Relaxed structures: Hf2Se3Te

One point defect at a time was put into Hf2Se3Te: Se vacancy (site 4 of 6); Te-on-Se antisite (site 6 of 6); Hf vacancy (site 3 of 4). The perfect cell has 36 atoms. Its lattice was held, and the atoms relaxed.

Hf2Se3Te (P3m1), relaxed in r2SCAN+D3(BJ):
{"group": "P3m1", "cell": {"a": 3.799, "c": 25.488}, "sites": [["Hf", "1c", "2/3", "1/3", 0.0013], ["Hf", "1c", "2/3", "1/3", 0.2434], ["Hf", "1c", "2/3", "1/3", 0.5035], ["Hf", "1c", "2/3", "1/3", 0.7614], ["Se", "1a", 0, 0, 0.1831], ["Se", "1a", 0, 0, 0.9409], ["Se", "1b", "1/3", "2/3", 0.0615], ["Se", "1b", "1/3", "2/3", 0.3038], ["Se", "1b", "1/3", "2/3", 0.5621], ["Se", "1b", "1/3", "2/3", 0.8198], ["Te", "1a", 0, 0, 0.4307], ["Te", "1a", 0, 0, 0.6885]]}

Hf2Se3Te (P3m1), relaxed in rVV10:
{"group": "P3m1", "cell": {"a": 3.842, "c": 25.471}, "sites": [["Hf", "1c", "2/3", "1/3", 0.2382], ["Hf", "1c", "2/3", "1/3", 0.4966], ["Hf", "1c", "2/3", "1/3", 0.7569], ["Hf", "1c", "2/3", "1/3", 0.9985], ["Se", "1a", 0, 0, 0.0601], ["Se", "1a", 0, 0, 0.8183], ["Se", "1b", "1/3", "2/3", 0.1787], ["Se", "1b", "1/3", "2/3", 0.4368], ["Se", "1b", "1/3", "2/3", 0.6951], ["Se", "1b", "1/3", "2/3", 0.937], ["Te", "1a", 0, 0, 0.3127], ["Te", "1a", 0, 0, 0.5709]]}

A neutral Se vacancy (site 4 of 6) in Hf2Se3Te (P3m1), 36-atom cell, relaxed in r2SCAN+D3(BJ):
{"group": "P31m", "cell": {"a": 6.581, "c": 25.488}, "sites": [["Hf", "3c", 0, 0.3333, 0.9982], ["Hf", "3c", 0, 0.3335, 0.2386], ["Hf", "3c", 0, 0.3336, 0.7559], ["Hf", "3c", 0, 0.3773, 0.5008], ["Se", "1a", 0, 0, 0.1802], ["Se", "1a", 0, 0, 0.6955], ["Se", "1a", 0, 0, 0.9379], ["Se", "2b", "1/3", "2/3", 0.1803], ["Se", "2b", "1/3", "2/3", 0.4367], ["Se", "2b", "1/3", "2/3", 0.695], ["Se", "2b", "1/3", "2/3", 0.9379], ["Se", "3c", 0, 0.6666, 0.816], ["Se", "3c", 0, 0.6667, 0.0586], ["Te", "3c", 0, 0.6676, 0.3116], ["Te", "3c", 0, 0.6873, 0.5703]]}

A neutral Se vacancy (site 4 of 6) in Hf2Se3Te (P3m1), 36-atom cell, relaxed in rVV10:
{"group": "P31m", "cell": {"a": 6.654, "c": 25.471}, "sites": [["Hf", "3c", 0, 0.6223, 0.4994], ["Hf", "3c", 0, 0.6662, 0.2437], ["Hf", "3c", 0, 0.6664, 0.7617], ["Hf", "3c", 0, 0.6667, 0.0019], ["Se", "1a", 0, 0, 0.0635], ["Se", "1a", 0, 0, 0.3054], ["Se", "1a", 0, 0, 0.8212], ["Se", "2b", "1/3", "2/3", 0.0635], ["Se", "2b", "1/3", "2/3", 0.3061], ["Se", "2b", "1/3", "2/3", 0.5648], ["Se", "2b", "1/3", "2/3", 0.8212], ["Se", "3c", 0, 0.3333, 0.9403], ["Se", "3c", 0, 0.3334, 0.1825], ["Te", "3c", 0, 0.313, 0.4284], ["Te", "3c", 0, 0.3321, 0.6872]]}

A neutral Te-on-Se antisite (site 6 of 6) in Hf2Se3Te (P3m1), 36-atom cell, relaxed in r2SCAN+D3(BJ):
{"group": "P31m", "cell": {"a": 6.581, "c": 25.488}, "sites": [["Hf", "3c", 0, 0.3332, 0.9962], ["Hf", "3c", 0, "1/3", 0.7559], ["Hf", "3c", 0, 0.3334, 0.4977], ["Hf", "3c", 0, 0.3391, 0.2422], ["Se", "1a", 0, 0, 0.4392], ["Se", "1a", 0, 0, 0.6956], ["Se", "1a", 0, 0, 0.9361], ["Se", "2b", "1/3", "2/3", 0.183], ["Se", "2b", "1/3", "2/3", 0.4391], ["Se", "2b", "1/3", "2/3", 0.6956], ["Se", "2b", "1/3", "2/3", 0.936], ["Se", "3c", 0, 0.6657, 0.0565], ["Se", "3c", 0, 0.6667, 0.8161], ["Te", "1a", 0, 0, 0.1727], ["Te", "3c", 0, 0.6667, 0.5704], ["Te", "3c", 0, 0.6697, 0.3146]]}

A neutral Te-on-Se antisite (site 6 of 6) in Hf2Se3Te (P3m1), 36-atom cell, relaxed in rVV10:
{"group": "P31m", "cell": {"a": 6.654, "c": 25.471}, "sites": [["Hf", "3c", 0, 0.6607, 0.7582], ["Hf", "3c", 0, 0.6666, 0.5023], ["Hf", "3c", 0, 0.6667, 0.2438], ["Hf", "3c", 0, 0.6669, 0.0038], ["Se", "1a", 0, 0, 0.0652], ["Se", "1a", 0, 0, 0.3054], ["Se", "1a", 0, 0, 0.5619], ["Se", "2b", "1/3", "2/3", 0.0652], ["Se", "2b", "1/3", "2/3", 0.3054], ["Se", "2b", "1/3", "2/3", 0.5621], ["Se", "2b", "1/3", "2/3", 0.8186], ["Se", "3c", 0, 0.3333, 0.1824], ["Se", "3c", 0, 0.3345, 0.9422], ["Te", "1a", 0, 0, 0.8286], ["Te", "3c", 0, 0.3303, 0.6844], ["Te", "3c", 0, 0.3333, 0.4281]]}

A neutral Hf vacancy (site 3 of 4) in Hf2Se3Te (P3m1), 36-atom cell, relaxed in r2SCAN+D3(BJ):
{"group": "P31m", "cell": {"a": 6.581, "c": 25.488}, "sites": [["Hf", "1a", 0, 0, 0.0012], ["Hf", "1a", 0, 0, 0.2355], ["Hf", "1a", 0, 0, 0.7656], ["Hf", "2b", "1/3", "2/3", 0.0012], ["Hf", "2b", "1/3", "2/3", 0.2357], ["Hf", "2b", "1/3", "2/3", 0.4757], ["Hf", "2b", "1/3", "2/3", 0.7647], ["Se", "3c", 0, 0.3333, 0.0613], ["Se", "3c", 0, 0.3344, 0.8251], ["Se", "3c", 0, 0.6664, 0.1774], ["Se", "3c", 0, 0.6667, 0.9412], ["Se", "3c", 0, 0.6684, 0.705], ["Se", "3c", 0, 0.6749, 0.4282], ["Te", "3c", 0, 0.3331, 0.3088], ["Te", "3c", 0, 0.4704, 0.5686]]}

A neutral Hf vacancy (site 3 of 4) in Hf2Se3Te (P3m1), 36-atom cell, relaxed in rVV10:
{"group": "P31m", "cell": {"a": 6.654, "c": 25.471}, "sites": [["Hf", "1a", 0, 0, 0.2346], ["Hf", "1a", 0, 0, 0.7649], ["Hf", "1a", 0, 0, 0.9991], ["Hf", "2b", "1/3", "2/3", 0.2356], ["Hf", "2b", "1/3", "2/3", 0.5239], ["Hf", "2b", "1/3", "2/3", 0.7645], ["Hf", "2b", "1/3", "2/3", 0.9991], ["Se", "3c", 0, 0.3217, 0.5717], ["Se", "3c", 0, 0.3313, 0.2964], ["Se", "3c", 0, 0.3333, 0.0603], ["Se", "3c", 0, 0.3336, 0.824], ["Se", "3c", 0, 0.6655, 0.1739], ["Se", "3c", 0, 0.6667, 0.9378], ["Te", "3c", 0, 0.5316, 0.4297], ["Te", "3c", 0, 0.6669, 0.6901]]}
